Monoclinic Li2InMnSe4 from first principles

Li2InMnSe4 was derived from Li2ScMnSe4 (P2/m) by replacing Sc by In.

Method
The geometry is from r2SCAN (VASP, 520 eV cutoff) under symmetry constraints. Values from PBEsol (GPAW) and the machine-learned potential PET-OMat-S follow a separate relaxation.

Computing times, on virtual CPUs of a shared Intel Xeon server
Method | k-points | One run
r2SCAN (VASP) | 6×10×6 | not given
r2SCAN (GPAW) | 6×10×6 | 8.9 min on 8 CPUs
PBEsol (GPAW) | 6×10×6 | 2.7 min on 8 CPUs
PET-OMat-S | n/a | under 1 s on 1 CPU
PBEsol+DMFT (w2dynamics) | 10×6×6 | not given
One run is the wall time to compute the 8-atom cell from scratch, at fixed geometry with those k-points, plus any analysis of its bands, orbitals and charges, which differs between methods. DMFT's k-points and times are for primitive cells, which can have fewer atoms, and one run covers its bands and all the iterations of its loop.

r2SCAN tends to overstate a metal's moments. The formation energy's elemental references include antiferromagnetic fcc Mn. The density of states is a broadened average over interpolated bands, and can be 20% or more from the value at the Fermi level itself. The spins were started parallel, and another order may lie lower.

Structure
The crystal is monoclinic (P2/m). Its primitive cell in extended XYZ format, in Å:
8
Lattice="6.63 0 -0.0114 0 3.8357 0 -2.2037 0 6.3906" pbc="T T T"
Li 0 0 0
Li 3.315 1.918 -0.006
In 2.213 0 3.19
Mn -1.102 1.918 3.195
Se -0.062 0 4.706
Se 4.488 0 1.673
Se 1.023 1.918 1.652
Se 3.403 1.918 4.727

Properties
Formation energy (eV/atom): r2SCAN gives −0.994, PBEsol gives −0.734, PET-OMat-S gives −0.756
Spin moment per atom (μB): r2SCAN gives 0.50, PBEsol gives 0.49
Volume per atom (Å³): r2SCAN gives 20.30, PBEsol gives 19.67, PET-OMat-S gives 20.65
Density of states at E_F (states/eV per atom): r2SCAN gives 0.23, PBEsol gives 0.24

It has no band gap in r2SCAN, and the states at the Fermi level are mainly Se p and Mn d. Dynamical mean-field theory (PBEsol+DMFT in w2dynamics; U = 6 eV and J = 0.76 eV on Mn d; a static U of 3 eV on Se p) describes the paramagnet at 600 K. Such results depend on U and J, and some true Mott insulators stay metals. The paramagnet is a bad metal with frozen moments, and no quasiparticles at the Fermi level. It has unscreened d moments of up to 4.1 μB.

Stability
At 0 K, PET-OMat-S finds it unstable, with imaginary vibration at the zone centre (down to 61i cm⁻¹).